Relaxed structures: FeRu

The crystal structure of FeRu was changed from P4/nmm to CuPt type or CsCl type. The composition was held, and the atoms and the lattice relaxed within each structure's symmetry.

FeRu (P4/nmm), spin-polarized, relaxed in AM05 (VASP):
{"group": "P4/nmm", "origin": 2, "cell": {"a": 2.686, "c": 13.317}, "sites": [["Fe", "2c", 0.25, 0.25, 0.4451], ["Fe", "2c", 0.25, 0.25, 0.6657], ["Ru", "2c", 0.25, 0.25, 0.2103], ["Ru", "2c", 0.25, 0.25, 0.9315]]}

FeRu (R-3m), spin-polarized, not the ground state, relaxed in AM05 (VASP):
{"group": "R-3m", "cell": {"a": 2.581, "c": 12.429}, "sites": [["Fe", "3a", 0, 0, 0], ["Ru", "3b", 0, 0, 0.5]]}

FeRu (Pm-3m), spin-polarized, relaxed in AM05 (VASP):
{"group": "Pm-3m", "cell": {"a": 2.906}, "sites": [["Fe", "1a", 0, 0, 0], ["Ru", "1b", 0.5, 0.5, 0.5]]}
